Relaxed structures: PtNiCu2

Hydrostatic pressure was applied to PtNiCu2. The atoms and the lattice relaxed at each pressure.

PtNiCu2 (C2/m), at 1.5 GPa, relaxed in PBE:
{"group": "C2/m", "cell": {"a": 8.647, "b": 2.668, "c": 4.453, "beta": 101.43}, "sites": [["Cu", "4i", 0.2462, 0.5, 0.7399], ["Ni", "2c", 0, 0, 0.5], ["Pt", "2b", 0, 0.5, 0]]}

PtNiCu2 (C2/m), at 3 GPa, relaxed in PBE:
{"group": "C2/m", "cell": {"a": 8.624, "b": 2.662, "c": 4.441, "beta": 101.48}, "sites": [["Cu", "4i", 0.2461, 0.5, 0.7397], ["Ni", "2c", 0, 0, 0.5], ["Pt", "2b", 0, 0.5, 0]]}

PtNiCu2 (C2/m), at 4.5 GPa, relaxed in PBE:
{"group": "C2/m", "cell": {"a": 8.602, "b": 2.657, "c": 4.43, "beta": 101.52}, "sites": [["Cu", "4i", 0.246, 0.5, 0.7396], ["Ni", "2c", 0, 0, 0.5], ["Pt", "2b", 0, 0.5, 0]]}
